Crystal record: ZrHfGe2Sb2 (P4mm)

This crystal was modelled from ZrNbGe2Sb2 (P4mm) by replacing Nb by Hf.

Structure relaxed by r2SCAN in our DFT code. Relaxed separately: PBEsol (our DFT code).

Computing times, on virtual CPUs of a shared AMD EPYC server
Method | k-points | One run
r2SCAN (our DFT code) | 10×10×4 | 78 s on 1 CPU
PBEsol (our DFT code) | 10×10×4 | 48 s on 1 CPU
rSCAN (GPAW) | 10×10×4 | not given
HSE06 (our DFT code) | 8×8×3 | 71 s on 4 CPUs
HISS (our DFT code) | 8×8×3 | 72 s on 4 CPUs
One run is the wall time to compute the 6-atom cell from scratch, at fixed geometry with those k-points, plus any analysis of its bands, orbitals and charges, which differs between methods.

The plasma energy is the unscreened one, from the bands' slopes on the Fermi surface, which was sampled on a fine grid of its own, and not on the k-mesh. It is not the plasmon's energy, which is shifted by transitions between bands. Among metals that have been measured, Drude fits to optical data mostly come within 10% of such values for simple and noble metals. They are up to about 40% lower for transition metals and their compounds, and lower still for strongly correlated ones. The mean over directions is a root mean square, and can be far from the value in any one direction: here the values in the basal plane and along c differ by a factor of up to 2.2. Spin-orbit coupling can matter with Hf: in tests on metals with 5d elements, it lowered the plasma energy by 5% typically and 17% at most. The resistivity is only the part that phonons cause in a perfect, ordered crystal, by the Boltzmann equation with harmonic phonons and no thermal expansion. In tests, half of 74 compounds measured 1.1 to 2 times r2SCAN's value, or 1.2 to 2.1 times PBEsol's, in part from their defects. A quarter measured more, carbides often several times as much, and a few about a third less than was computed. Spin-orbit coupling is left out, and can matter with Hf: in tests with Ta, W, Re, Ir and Pt, leaving it out put the resistivity 4 to 36% low. The mean over directions is the inverse of the mean conductivity, and is near a polycrystal's value.

The crystal is tetragonal, P4mm (No. 99), with a = 3.812 Å, c = 8.648 Å. Its sites are Ge 2c (0, 1/2, 0.250); Zr 1a (0, 0, 0.999); Hf 1b (1/2, 1/2, 0.497); Sb 1a (0, 0, 0.635), 1b (1/2, 1/2, 0.858).

At 0 K, r2SCAN finds no imaginary vibration in a supercell of 192 atoms.

Property | Method and value
Formation energy (eV/atom) | r2SCAN gives −0.585, PBEsol gives −0.623
Volume per atom (Å³) | r2SCAN gives 20.95, PBEsol gives 20.38
Resistivity from phonons at 300 K (mean over directions), in μΩ cm | r2SCAN gives 22.3, PBEsol gives 19.4
Drude plasma energy (mean over directions), in eV | r2SCAN gives 4.49, PBEsol gives 4.43

It has no band gap in r2SCAN. It has none in HSE06 or HISS either.